Relaxed structures: Ga5Al3Sb8

The amount of Si in Ga5Al3Sb8 was varied, by putting it in place of one Ga atom (site 2 of 3) in cells of 32 and 16 atoms. In each cell the atoms and the lattice relaxed.

Ga5Al3Sb8 (Cm), relaxed in SCAN (VASP):
{"group": "Cm", "cell": {"a": 15.031, "b": 8.706, "c": 7.502, "beta": 109.41}, "sites": [["Al", "2a", 0.0001, 0.5, 0.0019], ["Al", "2a", 0.25, 0, 0.5006], ["Al", "2a", 0.251, 0.5, 0.5017], ["Ga", "2a", 0.0002, 0, 0.9985], ["Ga", "4b", 0.2496, 0.2498, 0.9991], ["Ga", "4b", 0.4997, 0.2505, 0.4984], ["Sb", "2a", 0.0619, 0, 0.3733], ["Sb", "2a", 0.063, 0.5, 0.3781], ["Sb", "2a", 0.3122, 0, 0.8768], ["Sb", "2a", 0.3131, 0.5, 0.8777], ["Sb", "4b", 0.0623, 0.2494, 0.8739], ["Sb", "4b", 0.3126, 0.2498, 0.3743]]}

Ga5Al3Sb8 (Cm), relaxed in HSE06 (our DFT code):
{"group": "Cm", "cell": {"a": 15.067, "b": 8.701, "c": 7.534, "beta": 109.47}, "sites": [["Al", "2a", 0.25, 0, 0.4996], ["Al", "2a", 0.2502, 0.5, 0.5001], ["Al", "2a", 0.4999, 0, 0.0004], ["Ga", "2a", 0, 0, 0.9999], ["Ga", "4b", 0.25, 0.2499, 0], ["Ga", "4b", 0.5, 0.2505, 0.4999], ["Sb", "2a", 0.0622, 0, 0.3742], ["Sb", "2a", 0.0624, 0.5, 0.3761], ["Sb", "2a", 0.3122, 0, 0.8752], ["Sb", "2a", 0.3127, 0.5, 0.8757], ["Sb", "4b", 0.0626, 0.2495, 0.8749], ["Sb", "4b", 0.3127, 0.25, 0.3746]]}

Ga5Al3Sb8 (Cm), relaxed in optB88-vdW (SIESTA):
{"group": "Cm", "cell": {"a": 15.316, "b": 8.841, "c": 7.647, "beta": 109.52}, "sites": [["Al", "2a", 0.0002, 0.5, 0.9996], ["Al", "2a", 0.25, 0, 0.5003], ["Al", "2a", 0.25, 0.5, 0.5005], ["Ga", "2a", 0.0002, 0, 0.0002], ["Ga", "4b", 0.0001, 0.2495, 0.5001], ["Ga", "4b", 0.2499, 0.2502, 0.9999], ["Sb", "2a", 0.1875, 0, 0.125], ["Sb", "2a", 0.1876, 0.5, 0.1252], ["Sb", "2a", 0.4375, 0, 0.6243], ["Sb", "2a", 0.4375, 0.5, 0.6255], ["Sb", "4b", 0.1874, 0.25, 0.6248], ["Sb", "4b", 0.4374, 0.2502, 0.1247]]}

Si substituting for Ga (site 2 of 3) in Ga5Al3Sb8 (Cm), 10% Si, relaxed in r2SCAN (our DFT code):
32
Lattice="0.0017 -8.7595 -0.0018 5.0243 4.3803 7.1083 -10.0053 -4.3764 7.0753" pbc="T T T"
Ga 0.002 -8.75 0.003
Sb -1.251 -6.574 0.886
Ga -1.255 -2.185 3.548
Ga -1.252 -6.573 3.554
Al 2.515 -4.373 3.556
Al 2.51 -0.005 3.552
Sb -2.502 -8.761 4.442
Sb -6.243 -6.568 4.436
Sb 1.271 -6.569 4.435
Sb -2.503 -4.378 4.43
Sb 1.258 -2.189 4.439
Ga -6.266 -10.946 7.085
Al -10.002 -8.761 7.073
Ga -6.256 -6.567 7.1
Al -2.484 -4.373 7.103
Ga 1.27 -2.19 7.096
Ga -2.482 -0.007 7.103
Ga 1.274 2.192 7.094
Sb -7.491 -8.756 7.965
Sb -3.736 -6.578 8.011
Sb -7.5 -4.376 7.961
Sb 0.033 -4.38 7.973
Sb -3.747 -2.181 7.959
Sb 0.027 0.002 7.969
Sb 3.781 2.199 7.983
Al 0.01 -4.372 10.639
Ga -3.708 -2.181 10.618
Al 0.007 -0.004 10.634
Si -3.766 -6.57 10.657
Sb -4.955 -8.774 11.514
Sb -1.267 -6.568 11.516
Sb -4.955 -4.358 11.497

Si substituting for Ga (site 2 of 3) in Ga5Al3Sb8 (Cm), 10% Si, relaxed in PBEsol (our DFT code):
32
Lattice="0.0003 -8.723 -0.0008 5.0089 4.362 7.0845 -9.9717 -4.3605 7.0511" pbc="T T T"
Ga 0.001 -8.71 0.006
Al 0.001 -4.371 0
Sb -1.252 -6.548 0.887
Ga -1.247 -6.547 3.544
Al 2.504 -4.35 3.544
Ga -1.253 -2.176 3.532
Al 2.501 -0.009 3.54
Sb -2.493 -8.725 4.429
Sb -6.222 -6.541 4.426
Sb 1.268 -6.541 4.423
Sb -2.493 -4.36 4.414
Sb 1.247 -2.18 4.428
Ga -6.248 -10.902 7.063
Ga -6.236 -6.541 7.081
Al -2.476 -4.355 7.08
Ga 1.265 -2.182 7.075
Ga -2.472 -0.009 7.08
Ga 1.273 2.181 7.071
Sb -7.467 -8.722 7.938
Sb -7.474 -4.36 7.934
Sb 0.035 -4.363 7.946
Sb -3.738 -2.172 7.929
Sb 0.029 0.001 7.941
Sb -3.725 -6.553 7.983
Sb 3.77 2.19 7.953
Si -3.746 -6.546 10.614
Al 0.012 -4.354 10.603
Ga -3.69 -2.173 10.577
Al 0.01 -0.006 10.597
Sb -4.94 -8.73 11.477
Sb -1.264 -6.542 11.48
Sb -4.938 -4.351 11.457

Si substituting for Ga (site 2 of 3) in Ga5Al3Sb8 (Cm), 10% Si, relaxed in HSE06 (our DFT code):
32
Lattice="0.0007 -8.7395 -0.001 5.0254 4.3702 7.1042 -10.016 -4.3682 7.0784" pbc="T T T"
Ga 0.002 -8.727 0.004
Sb -1.252 -6.555 0.885
Ga -1.256 -2.182 3.547
Al 2.512 -0.007 3.549
Ga -1.254 -6.557 3.553
Al 2.514 -4.361 3.552
Sb -2.514 -8.741 4.444
Sb -6.243 -6.554 4.438
Sb 1.277 -6.554 4.433
Sb -2.514 -4.369 4.436
Sb 1.259 -2.184 4.436
Ga -6.274 -10.922 7.088
Al -10.013 -8.746 7.076
Ga -6.266 -6.553 7.104
Al -2.49 -4.364 7.104
Ga 1.268 -2.185 7.095
Ga -2.488 -0.008 7.107
Ga 1.271 2.186 7.093
Sb -7.506 -8.738 7.969
Sb -3.746 -6.559 8.014
Sb -7.508 -4.367 7.967
Sb 0.025 -4.37 7.975
Sb -3.753 -2.182 7.955
Sb 0.023 0.001 7.973
Sb 3.781 2.189 7.972
Al 0.007 -4.363 10.636
Ga -3.709 -2.18 10.613
Al 0.006 -0.004 10.633
Si -3.767 -6.557 10.652
Sb -4.972 -8.744 11.51
Sb -1.273 -6.554 11.512
Sb -4.971 -4.362 11.499

Si substituting for Ga (site 2 of 3) in Ga5Al3Sb8 (Cm), 10% Si, relaxed in optB88-vdW (SIESTA):
32
Lattice="0.0004 -8.9031 -0.0013 5.1069 4.4524 7.2253 -10.1871 -4.4501 7.2049" pbc="T T T"
Ga -0.003 -8.892 0.011
Al 0.001 -4.461 0.001
Sb -1.275 -6.676 0.903
Ga -1.278 -6.679 3.617
Al 2.553 -4.441 3.614
Ga -1.28 -2.224 3.611
Al 2.549 -0.009 3.614
Sb -2.554 -8.905 4.514
Sb -6.347 -6.676 4.513
Sb 1.296 -6.676 4.506
Sb -2.556 -4.451 4.515
Sb 1.28 -2.226 4.511
Ga -6.386 -11.125 7.215
Ga -6.378 -6.676 7.228
Al -2.533 -4.445 7.225
Ga 1.285 -2.228 7.216
Ga -2.527 -0.01 7.223
Ga 1.291 2.229 7.212
Sb -7.639 -8.901 8.113
Sb -3.807 -6.682 8.144
Sb 0.02 -4.453 8.112
Sb -7.641 -4.449 8.113
Sb -3.817 -2.223 8.092
Sb 0.023 0.002 8.112
Sb 3.843 2.227 8.114
Si -3.838 -6.676 10.837
Al 0.003 -4.443 10.817
Ga -3.776 -2.218 10.797
Al 0.003 -0.005 10.816
Sb -5.06 -8.911 11.716
Sb -1.292 -6.676 11.711
Sb -5.061 -4.435 11.706

Si substituting for Ga (site 2 of 3) in Ga5Al3Sb8 (Cm), 20% Si, relaxed in r2SCAN (our DFT code):
16
Lattice="-2.5344 -0.0124 7.0924 7.5888 -4.3841 0.0025 7.5646 4.3423 -0.0214" pbc="T T T"
Ga 0.006 0.004 0.026
Al 7.583 -0.026 0.011
Ga 11.35 2.151 -0.007
Sb 6.296 2.164 0.834
Sb 6.308 -2.208 0.923
Sb 2.525 -0.009 0.866
Sb 10.109 -0.033 0.863
Al 2.516 -0.037 3.528
Al 10.102 -0.019 3.526
Ga 6.32 2.155 3.509
Si 6.312 -2.201 3.562
Sb 8.837 -2.224 4.409
Sb 5.041 -0.032 4.42
Sb 12.637 -0.033 4.421
Sb 8.832 2.143 4.422
Ga 8.824 -2.227 7.081

Si substituting for Ga (site 2 of 3) in Ga5Al3Sb8 (Cm), 20% Si, relaxed in PBEsol (our DFT code):
16
Lattice="-2.52 -0.0056 7.0637 7.5463 -4.3639 -0.0015 7.5374 4.3485 -0.0115" pbc="T T T"
Ga 0.01 0.008 0.031
Al 7.547 -0.016 0.02
Ga 11.3 2.167 0.005
Sb 6.273 2.176 0.828
Sb 6.272 -2.193 0.921
Sb 2.522 -0.002 0.862
Sb 10.067 -0.014 0.864
Si 6.267 -2.188 3.548
Al 2.506 -0.027 3.513
Al 10.054 0.005 3.516
Ga 6.302 2.171 3.493
Sb 8.782 -2.194 4.39
Sb 5.029 -0.015 4.403
Sb 12.578 -0.008 4.409
Sb 8.798 2.163 4.415
Ga 8.782 -2.196 7.054

Si substituting for Ga (site 2 of 3) in Ga5Al3Sb8 (Cm), 20% Si, relaxed in SCAN (VASP):
16
Lattice="-2.5115 -0.003 7.0818 7.5511 -4.3749 0.0077 7.5444 4.3633 0.0018" pbc="T T T"
Ga 11.308 -2.194 0.019
Ga 0.011 0.007 0.033
Al 7.552 -0.014 0.023
Ga 11.312 2.174 0.02
Sb 6.28 2.184 0.838
Sb 6.278 -2.197 0.932
Sb 2.526 -0.005 0.869
Sb 10.072 -0.009 0.882
Al 2.512 -0.023 3.527
Al 10.065 0.004 3.541
Ga 6.322 2.188 3.505
Si 6.276 -2.192 3.565
Sb 8.791 -2.198 4.429
Sb 5.043 -0.005 4.418
Sb 12.594 -0.005 4.444
Sb 8.815 2.172 4.444

Si substituting for Ga (site 2 of 3) in Ga5Al3Sb8 (Cm), 20% Si, relaxed in HSE06 (our DFT code):
16
Lattice="-2.5245 0.0027 7.1051 7.5511 -4.36 -0.0097 7.5485 4.3555 -0.0073" pbc="T T T"
Ga 0.007 0.005 0.015
Al 7.553 -0.009 0.005
Ga 11.319 2.175 0
Sb 6.287 2.178 0.848
Sb 6.287 -2.185 0.924
Sb 2.521 0 0.878
Sb 10.071 -0.006 0.872
Al 2.507 -0.011 3.538
Al 10.061 0.012 3.533
Ga 6.303 2.18 3.518
Si 6.276 -2.179 3.564
Sb 8.801 -2.179 4.413
Sb 5.025 0 4.43
Sb 12.581 0 4.426
Sb 8.808 2.177 4.437
Ga 8.792 -2.18 7.084

Si substituting for Ga (site 2 of 3) in Ga5Al3Sb8 (Cm), 20% Si, relaxed in optB88-vdW (SIESTA):
16
Lattice="-2.5624 -0.0005 7.2171 7.6942 -4.4485 0.0028 7.6946 4.4492 0.0023" pbc="T T T"
Ga 11.528 -2.224 0.011
Ga 0.016 0.006 0.03
Al 7.703 -0.011 0.027
Ga 11.526 2.224 0.025
Sb 6.412 2.221 0.848
Sb 6.399 -2.226 0.94
Sb 2.575 0.001 0.895
Sb 10.261 -0.001 0.902
Si 6.396 -2.222 3.626
Al 2.558 -0.021 3.596
Al 10.257 0.023 3.603
Ga 6.443 2.226 3.57
Sb 8.967 -2.223 4.5
Sb 5.13 -0.002 4.513
Sb 12.832 0.007 4.514
Sb 8.991 2.225 4.527
